Relaxed structures: Ba3Zn2Sn2

One point defect at a time was put into Ba3Zn2Sn2: Zn vacancy; Sn vacancy; Sn interstitial. The perfect cell has 28 atoms. Its lattice was held, and the atoms relaxed.

A neutral Zn vacancy in Ba3Zn2Sn2 (C2/m), 28-atom cell, relaxed in r2SCAN:
27
Lattice="-3.0628 5.0977 7.6603 -3.0628 -5.0977 7.6603 12.617 0 -0.0706" pbc="T T T"
Ba 12.582 0 -0.03
Sn 5.602 0 2.534
Ba 9.299 0 2.789
Ba 6.561 -2.563 4.829
Ba 0.356 0 4.751
Ba 6.561 2.563 4.829
Sn 10.282 -2.563 5.072
Sn 4.01 0 5.083
Sn 10.282 2.563 5.072
Zn -0.382 -2.176 7.019
Zn -0.382 2.176 7.019
Zn 5.925 0 7.071
Ba 3.237 -2.576 7.633
Ba 9.444 0 7.62
Ba 3.237 2.576 7.633
Zn 6.835 -2.588 8.147
Zn 0.508 0 8.141
Zn 6.835 2.588 8.147
Sn 2.482 0 10.125
Sn -3.783 -2.517 10.236
Sn -3.783 2.517 10.236
Ba -0.038 -2.572 10.353
Ba 6.259 0 10.399
Ba -0.038 2.572 10.353
Ba -2.768 0 12.734
Sn 0.951 0 12.722
Zn 2.905 0 14.764

A neutral Zn vacancy in Ba3Zn2Sn2 (C2/m), 28-atom cell, relaxed in PBEsol:
27
Lattice="-2.9776 4.9736 7.5368 -2.9776 -4.9736 7.5368 12.4238 0 -0.0064" pbc="T T T"
Ba -0.007 0 0.052
Sn 5.509 0 2.496
Ba 9.147 0 2.794
Ba 0.396 0 4.674
Ba 6.509 -2.498 4.785
Ba 6.509 2.498 4.785
Sn 10.14 -2.505 5.044
Sn 3.968 0 5.043
Sn 10.14 2.505 5.044
Zn -0.362 -2.135 6.946
Zn -0.362 2.135 6.946
Zn 5.888 0 7.025
Ba 3.229 -2.508 7.537
Ba 9.341 0 7.548
Ba 3.229 2.508 7.537
Zn 6.766 -2.513 8.043
Zn 0.581 0 8.007
Zn 6.766 2.513 8.043
Sn 2.504 0 9.99
Sn -3.669 -2.445 10.061
Sn -3.669 2.445 10.061
Ba -0.013 -2.507 10.225
Ba -0.013 2.507 10.225
Ba 6.181 0 10.285
Ba -2.647 0 12.569
Sn 0.998 0 12.555
Zn 2.951 0 14.589

A neutral Sn vacancy in Ba3Zn2Sn2 (C2/m), 28-atom cell, relaxed in r2SCAN:
27
Lattice="-3.0628 5.0977 7.6603 -3.0628 -5.0977 7.6603 12.617 0 -0.0706" pbc="T T T"
Zn 3.616 0 0.519
Sn 5.452 0 2.533
Ba 9.219 0 2.716
Ba 0.182 0 4.787
Ba 6.535 -2.498 4.86
Ba 6.535 2.498 4.86
Sn 10.286 -2.538 5.023
Sn 10.286 2.538 5.023
Zn -0.314 -2.479 7.077
Zn -0.314 2.479 7.077
Zn 6.032 0 7.213
Ba -3.01 0 7.642
Ba 3.237 -2.565 7.727
Ba 3.237 2.565 7.727
Zn 0.609 0 8.043
Zn 6.84 -2.609 8.129
Zn 6.84 2.609 8.129
Sn -3.811 -2.533 10.174
Sn 2.503 0 10.214
Sn -3.811 2.533 10.174
Ba -0.064 -2.486 10.358
Ba 6.214 0 10.405
Ba -0.064 2.486 10.358
Ba -2.792 0 12.54
Sn 0.91 0 12.792
Zn 2.939 0 14.739
Ba -6.085 0 15.296

A neutral Sn vacancy in Ba3Zn2Sn2 (C2/m), 28-atom cell, relaxed in PBEsol:
27
Lattice="-2.9776 4.9736 7.5368 -2.9776 -4.9736 7.5368 12.4238 0 -0.0064" pbc="T T T"
Zn 3.56 0 0.478
Sn 5.43 0 2.466
Ba 9.079 0 2.748
Ba 0.229 0 4.748
Ba 6.474 -2.428 4.805
Ba 6.474 2.428 4.805
Sn 10.145 -2.479 5.026
Sn 10.145 2.479 5.026
Zn -0.277 -2.458 7.005
Zn -0.277 2.458 7.005
Zn 5.967 0 7.157
Ba -2.935 0 7.528
Ba 3.241 -2.476 7.593
Ba 3.241 2.476 7.593
Zn 6.777 -2.544 8.029
Zn 0.586 0 7.971
Zn 6.777 2.544 8.029
Sn -3.697 -2.48 10.01
Sn -3.697 2.48 10.01
Sn 2.516 0 10.064
Ba -0.017 -2.464 10.234
Ba -0.017 2.464 10.234
Ba 6.153 0 10.316
Ba -2.654 0 12.311
Sn 0.96 0 12.617
Zn 2.951 0 14.576
Ba -5.932 0 15.056

A neutral Sn interstitial in Ba3Zn2Sn2 (C2/m), 28-atom cell, relaxed in r2SCAN:
29
Lattice="-3.0628 5.0977 7.6603 -3.0628 -5.0977 7.6603 12.617 0 -0.0706" pbc="T T T"
Zn 3.801 -0.088 0.575
Sn 5.814 -0.088 2.489
Ba 9.544 -0.088 2.531
Ba 0.507 -0.088 4.637
Ba 6.762 -2.668 4.765
Sn 10.584 -2.64 4.83
Ba 6.762 2.492 4.765
Sn 10.584 2.464 4.83
Sn 4.204 -0.088 5.07
Zn 6.129 -0.088 6.982
Ba 9.557 -0.088 7.014
Zn -0.298 -2.67 7.141
Zn -0.298 2.494 7.141
Ba 3.378 -2.588 7.615
Ba 3.378 2.412 7.615
Zn 7.03 -2.557 8.029
Zn 7.03 2.381 8.029
Sn 0.441 -0.088 8.119
Zn -1.816 -0.088 9.86
Sn -3.458 -2.526 9.989
Sn -3.458 2.351 9.989
Sn 2.6 -0.088 10.192
Ba 6.445 -0.088 10.238
Ba 0.125 -2.678 10.495
Ba 0.125 2.502 10.495
Ba -2.689 -0.088 12.776
Sn 1.032 -0.088 12.788
Zn 3.159 -0.088 14.609
Ba -5.912 -0.088 15.178

A neutral Sn interstitial in Ba3Zn2Sn2 (C2/m), 28-atom cell, relaxed in PBEsol:
29
Lattice="-2.9776 4.9736 7.5368 -2.9776 -4.9736 7.5368 12.4238 0 -0.0064" pbc="T T T"
Zn 3.68 -0.086 0.602
Sn 5.732 -0.086 2.468
Ba 9.405 -0.086 2.571
Ba 0.554 -0.086 4.549
Ba 6.717 -2.603 4.714
Ba 6.717 2.431 4.714
Sn 10.454 -2.578 4.82
Sn 10.454 2.407 4.82
Sn 4.163 -0.086 5.032
Zn 6.06 -0.086 6.94
Ba 9.419 -0.086 6.964
Zn -0.286 -2.616 7.078
Zn -0.286 2.444 7.078
Ba 3.371 -2.536 7.52
Ba 3.371 2.365 7.52
Zn 6.962 -2.521 7.927
Zn 6.962 2.35 7.927
Sn 0.503 -0.086 7.979
Zn -1.724 -0.086 9.685
Sn -3.348 -2.463 9.808
Sn -3.348 2.292 9.808
Sn 2.634 -0.086 10.046
Ba 6.375 -0.086 10.13
Ba 0.157 -2.614 10.368
Ba 0.157 2.443 10.368
Ba -2.548 -0.086 12.587
Sn 1.089 -0.086 12.611
Zn 3.179 -0.086 14.455
Ba -5.758 -0.086 14.92
